Relaxed structures: Sr2MnCu3As4

The amount of Au in Sr2MnCu3As4 was varied, by putting it in place of one Cu atom (5-fold site) in cells of 50 and 20 atoms. In each cell the atoms and the lattice relaxed.

Sr2MnCu3As4 (P-4m2), spin-polarized, not the ground state, relaxed in HSE12s:
{"group": "P-4m2", "cell": {"a": 4.338, "c": 10.524}, "sites": [["As", "1c", 0.5, 0.5, 0.5], ["As", "1d", 0, 0, 0.5], ["As", "2g", 0, 0.5, 0.8585], ["Cu", "1b", 0.5, 0.5, 0], ["Cu", "2g", 0, 0.5, 0.6242], ["Mn", "1a", 0, 0, 0], ["Sr", "2g", 0, 0.5, 0.2616]]}

Sr2MnCu3As4 (P-4m2), spin-polarized, not the ground state, relaxed in HSE06:
{"group": "P-4m2", "cell": {"a": 4.335, "c": 10.44}, "sites": [["As", "1c", 0.5, 0.5, 0.5], ["As", "1d", 0, 0, 0.5], ["As", "2g", 0, 0.5, 0.8599], ["Cu", "1b", 0.5, 0.5, 0], ["Cu", "2g", 0, 0.5, 0.6235], ["Mn", "1a", 0, 0, 0], ["Sr", "2g", 0, 0.5, 0.2605]]}

Au substituting for Cu (5-fold site) in Sr2MnCu3As4 (P-4m2), 6.67% Au, spin-polarized, not the ground state, relaxed in r2SCAN:
50
Lattice="4.3669 8.7504 0 -8.7257 4.3712 0 0 0 10.227" pbc="T T T"
Cu -2.221 2.186 0.032
Mn 0.002 4.419 0.033
Cu -6.503 6.56 0.032
Mn -4.359 13.077 0.033
As -6.537 4.363 1.412
As -2.187 4.382 1.412
As -2.179 8.748 1.382
As 2.178 8.743 1.414
As -6.535 8.753 1.414
Sr -4.338 6.558 2.642
Sr 0.005 6.588 2.649
Sr -4.362 10.908 2.649
Sr -0.019 10.938 2.642
Sr 0.001 2.187 2.724
Cu -6.54 4.352 3.887
Cu -2.184 4.394 3.887
Cu -6.526 8.749 3.889
Cu -2.179 8.748 3.85
Cu 2.169 8.747 3.889
As -2.295 2.196 5.058
As -4.362 4.373 5.112
As 0.008 4.49 5.067
As -6.429 6.55 5.058
As -2.17 6.594 5.102
As 2.184 6.562 5.107
As -4.329 8.735 5.107
As -0.029 8.761 5.107
As -2.187 10.901 5.102
As -4.366 13.006 5.067
Cu -4.336 6.563 6.346
Cu -0.001 6.59 6.344
Cu -4.357 10.906 6.344
Cu -0.021 10.933 6.346
Au 0.001 2.187 6.45
Sr -6.545 4.367 7.547
Sr -2.179 4.379 7.547
Sr 2.184 4.376 7.545
Sr 2.184 8.749 7.545
Sr -2.179 8.748 7.567
As -4.366 2.188 8.816
As -4.358 6.557 8.816
As 0.005 6.567 8.814
As -4.362 10.929 8.814
As 0.001 2.187 8.999
Mn -4.362 4.373 10.221
Cu -2.175 6.552 10.215
Cu 2.184 6.562 10.219
Mn -4.37 8.743 10.217
Mn 0.013 8.753 10.217
Cu -2.182 10.944 10.215

Au substituting for Cu (5-fold site) in Sr2MnCu3As4 (P-4m2), 6.67% Au, spin-polarized, not the ground state, relaxed in PBEsol:
50
Lattice="4.3087 8.6209 0 -8.6152 4.3093 0 0 0 10.0616" pbc="T T T"
Cu -2.203 2.153 0.036
Mn 0 4.354 0.031
Cu -6.412 6.466 0.036
Mn -4.306 12.886 0.031
As -6.456 4.302 1.349
As -2.159 4.317 1.349
As 2.159 4.32 1.35
As -2.153 8.62 1.327
As 2.15 8.612 1.35
Sr 0 2.155 2.633
Sr -4.285 6.466 2.571
Sr 0 6.489 2.574
Sr -4.306 10.751 2.574
Sr -0.021 10.774 2.571
Cu -6.455 4.292 3.789
Cu -2.16 4.327 3.789
Cu -6.447 8.627 3.79
Cu -2.153 8.62 3.766
Cu 2.141 8.614 3.79
As -2.255 2.159 4.974
As -4.307 4.31 5.026
As 0.003 4.411 4.981
As -6.36 6.461 4.974
As -2.15 6.489 5.022
As 2.155 6.466 5.028
As -4.285 8.615 5.022
As -0.021 8.625 5.022
As -2.156 10.752 5.022
As -4.309 12.83 4.981
Cu -4.287 6.468 6.273
Cu -0.003 6.487 6.273
Cu -4.303 10.754 6.273
Cu -0.019 10.772 6.273
Au 0 2.155 6.367
Sr -6.458 4.304 7.465
Sr -2.157 4.315 7.465
Sr -6.457 8.624 7.464
Sr -2.153 8.62 7.47
Sr 2.151 8.617 7.464
As -4.301 6.464 8.711
As 0.003 6.468 8.71
As -4.309 10.772 8.71
As -0.005 10.777 8.711
As 0 2.155 8.896
Mn -4.307 4.31 10.057
Cu -2.147 6.462 10.052
Cu 2.155 6.466 10.057
Mn -4.313 8.618 10.053
Mn 0.007 8.623 10.053
Cu -2.159 10.779 10.052

Au substituting for Cu (5-fold site) in Sr2MnCu3As4 (P-4m2), 16.7% Au, spin-polarized, not the ground state, relaxed in r2SCAN:
20
Lattice="-4.3656 4.376 0 -4.3656 -4.376 0 0 -4.376 10.3652" pbc="T T T"
Mn -4.366 -4.301 0.022
Cu -6.481 -2.188 0.019
Cu -2.25 -2.188 0.019
Mn -4.366 -0.075 0.022
As -6.548 0 1.43
As -2.183 0 1.43
Sr -4.366 2.188 2.583
Sr -4.366 -2.188 2.741
Cu -6.548 0 3.912
Cu -2.183 0 3.912
As -4.366 -4.451 5.117
As -6.623 -2.188 5.114
As -2.108 -2.188 5.114
As -4.366 0.075 5.117
Cu -4.366 -6.564 6.417
Au -4.366 -2.188 6.592
Sr -6.548 -4.376 7.666
Sr -2.183 -4.376 7.666
As -4.366 -6.564 8.892
As -4.366 -2.188 9.138

Au substituting for Cu (5-fold site) in Sr2MnCu3As4 (P-4m2), 16.7% Au, spin-polarized, not the ground state, relaxed in PBEsol:
20
Lattice="-4.2961 4.2957 0 -4.2961 -4.2957 0 0 -4.2957 10.2508" pbc="T T T"
Mn -4.296 -4.22 0.021
Cu -6.37 -2.148 0.029
Cu -2.222 -2.148 0.029
Mn -4.296 -0.076 0.021
As -6.444 0 1.375
As -2.148 0 1.375
Sr -4.296 2.148 2.52
Sr -4.296 -2.148 2.658
Cu -6.444 0 3.819
Cu -2.148 0 3.819
As -4.296 -4.366 5.058
As -6.516 -2.148 5.056
As -2.076 -2.148 5.056
As -4.296 0.07 5.058
Cu -4.296 -6.444 6.393
Au -4.296 -2.148 6.543
Sr -6.444 -4.296 7.635
Sr -2.148 -4.296 7.635
As -4.296 -6.444 8.829
As -4.296 -2.148 9.078

Au substituting for Cu (5-fold site) in Sr2MnCu3As4 (P-4m2), 16.7% Au, spin-polarized, not the ground state, relaxed in HSE12s:
20
Lattice="-4.3597 4.3742 0 -4.3597 -4.3742 0 0 -4.3742 10.6292" pbc="T T T"
Mn -4.36 -4.32 0.019
Cu -6.505 -2.187 0.014
Cu -2.215 -2.187 0.014
Mn -4.36 -0.055 0.019
As -6.54 0 1.498
As -2.18 0 1.498
Sr -4.36 2.187 2.682
Sr -4.36 -2.187 2.834
Cu -6.54 0 3.973
Cu -2.18 0 3.973
As -4.36 -4.46 5.261
As -6.624 -2.187 5.257
As -2.096 -2.187 5.257
As -4.36 0.086 5.261
Cu -4.36 -6.561 6.653
Au -4.36 -2.187 6.737
Sr -6.54 -4.374 7.846
Sr -2.18 -4.374 7.846
As -4.36 -6.561 9.11
As -4.36 -2.187 9.281

Au substituting for Cu (5-fold site) in Sr2MnCu3As4 (P-4m2), 16.7% Au, spin-polarized, not the ground state, relaxed in HSE06:
20
Lattice="-4.3562 4.3689 0 -4.3562 -4.3689 0 0 -4.3689 10.556" pbc="T T T"
Mn -4.356 -4.31 0.02
Cu -6.491 -2.184 0.015
Cu -2.222 -2.184 0.015
Mn -4.356 -0.059 0.02
As -6.534 0 1.474
As -2.178 0 1.474
Sr -4.356 2.184 2.649
Sr -4.356 -2.184 2.798
Cu -6.534 0 3.95
Cu -2.178 0 3.95
As -4.356 -4.45 5.221
As -6.614 -2.184 5.218
As -2.099 -2.184 5.218
As -4.356 0.081 5.221
Cu -4.356 -6.553 6.591
Au -4.356 -2.184 6.7
Sr -6.534 -4.369 7.807
Sr -2.178 -4.369 7.807
As -4.356 -6.553 9.055
As -4.356 -2.184 9.245
